Relaxed structures: Sc5Si3

In Sc5Si3, one Si atom in 12 was replaced by In, Pb or Bi. All runs used one cell of 32 atoms, in which the atoms and the lattice relaxed.

In substituting for Si in Sc5Si3 (P63/mcm), 1 in 12, relaxed in r2SCAN:
{"group": "Amm2", "cell": {"a": 11.732, "b": 13.758, "c": 7.925}, "sites": [["In", "2b", 0.5, 0, 0.6002], ["Sc", "2a", 0, 0, 0.2417], ["Sc", "2b", 0.5, 0, 0.2315], ["Sc", "4c", 0.2457, 0, 0.7597], ["Sc", "4d", 0, 0.1218, 0.8789], ["Sc", "4e", 0.5, 0.1239, 0.8849], ["Sc", "8f", 0.124, 0.1647, 0.4997], ["Sc", "8f", 0.2472, 0.1209, 0.1221], ["Sc", "8f", 0.3725, 0.1733, 0.4977], ["Si", "2a", 0, 0, 0.607], ["Si", "4c", 0.2544, 0, 0.3956], ["Si", "4d", 0, 0.197, 0.197], ["Si", "4e", 0.5, 0.1972, 0.1991], ["Si", "8f", 0.2465, 0.1967, 0.8028]]}

In substituting for Si in Sc5Si3 (P63/mcm), 1 in 12, relaxed in PBEsol:
{"group": "Amm2", "cell": {"a": 11.562, "b": 13.65, "c": 7.864}, "sites": [["In", "2b", 0.5, 0, 0.5993], ["Sc", "2a", 0, 0, 0.2415], ["Sc", "2b", 0.5, 0, 0.2308], ["Sc", "4c", 0.2452, 0, 0.7597], ["Sc", "4d", 0, 0.1216, 0.8792], ["Sc", "4e", 0.5, 0.1241, 0.8855], ["Sc", "8f", 0.1242, 0.1645, 0.4994], ["Sc", "8f", 0.2473, 0.1209, 0.1219], ["Sc", "8f", 0.3724, 0.1739, 0.4978], ["Si", "2a", 0, 0, 0.6061], ["Si", "4c", 0.2552, 0, 0.3967], ["Si", "4d", 0, 0.1978, 0.1975], ["Si", "4e", 0.5, 0.1976, 0.2002], ["Si", "8f", 0.2461, 0.1971, 0.802]]}

Pb substituting for Si in Sc5Si3 (P63/mcm), 1 in 12, relaxed in r2SCAN:
{"group": "Amm2", "cell": {"a": 11.731, "b": 13.762, "c": 7.935}, "sites": [["Pb", "2b", 0.5, 0, 0.6047], ["Sc", "2a", 0, 0, 0.2415], ["Sc", "2b", 0.5, 0, 0.2313], ["Sc", "4c", 0.2441, 0, 0.7594], ["Sc", "4d", 0, 0.1218, 0.8787], ["Sc", "4e", 0.5, 0.1252, 0.8877], ["Sc", "8f", 0.124, 0.1651, 0.4997], ["Sc", "8f", 0.2474, 0.121, 0.1219], ["Sc", "8f", 0.3715, 0.1738, 0.4967], ["Si", "2a", 0, 0, 0.6071], ["Si", "4c", 0.2507, 0, 0.3939], ["Si", "4d", 0, 0.1969, 0.1966], ["Si", "4e", 0.5, 0.1976, 0.1998], ["Si", "8f", 0.2466, 0.1965, 0.8024]]}

Pb substituting for Si in Sc5Si3 (P63/mcm), 1 in 12, relaxed in PBEsol:
{"group": "Amm2", "cell": {"a": 11.565, "b": 13.655, "c": 7.873}, "sites": [["Pb", "2b", 0.5, 0, 0.6036], ["Sc", "2a", 0, 0, 0.2412], ["Sc", "2b", 0.5, 0, 0.2306], ["Sc", "4c", 0.244, 0, 0.7599], ["Sc", "4d", 0, 0.1216, 0.8789], ["Sc", "4e", 0.5, 0.1253, 0.8881], ["Sc", "8f", 0.1241, 0.1648, 0.4995], ["Sc", "8f", 0.2476, 0.1209, 0.1218], ["Sc", "8f", 0.3716, 0.1743, 0.4968], ["Si", "2a", 0, 0, 0.606], ["Si", "4c", 0.2515, 0, 0.3952], ["Si", "4d", 0, 0.1977, 0.1972], ["Si", "4e", 0.5, 0.198, 0.2007], ["Si", "8f", 0.2462, 0.197, 0.8016]]}

Bi substituting for Si in Sc5Si3 (P63/mcm), 1 in 12, relaxed in r2SCAN:
{"group": "Amm2", "cell": {"a": 11.709, "b": 13.772, "c": 7.941}, "sites": [["Bi", "2b", 0.5, 0, 0.6068], ["Sc", "2a", 0, 0, 0.2418], ["Sc", "2b", 0.5, 0, 0.2301], ["Sc", "4c", 0.243, 0, 0.7589], ["Sc", "4d", 0, 0.1218, 0.8788], ["Sc", "4e", 0.5, 0.1267, 0.8897], ["Sc", "8f", 0.1242, 0.1652, 0.4999], ["Sc", "8f", 0.2477, 0.1213, 0.1218], ["Sc", "8f", 0.3711, 0.1746, 0.4962], ["Si", "2a", 0, 0, 0.6076], ["Si", "4c", 0.2498, 0, 0.3927], ["Si", "4d", 0, 0.1968, 0.1965], ["Si", "4e", 0.5, 0.1977, 0.2003], ["Si", "8f", 0.2469, 0.1961, 0.8021]]}

Bi substituting for Si in Sc5Si3 (P63/mcm), 1 in 12, relaxed in PBEsol:
{"group": "Amm2", "cell": {"a": 11.544, "b": 13.662, "c": 7.878}, "sites": [["Bi", "2b", 0.5, 0, 0.6054], ["Sc", "2a", 0, 0, 0.2414], ["Sc", "2b", 0.5, 0, 0.2295], ["Sc", "4c", 0.2431, 0, 0.7595], ["Sc", "4d", 0, 0.1216, 0.879], ["Sc", "4e", 0.5, 0.1265, 0.8898], ["Sc", "8f", 0.1242, 0.165, 0.4997], ["Sc", "8f", 0.248, 0.1211, 0.1216], ["Sc", "8f", 0.3712, 0.1749, 0.4963], ["Si", "2a", 0, 0, 0.6064], ["Si", "4c", 0.2504, 0, 0.3942], ["Si", "4d", 0, 0.1976, 0.1971], ["Si", "4e", 0.5, 0.1982, 0.2011], ["Si", "8f", 0.2465, 0.1967, 0.8013]]}
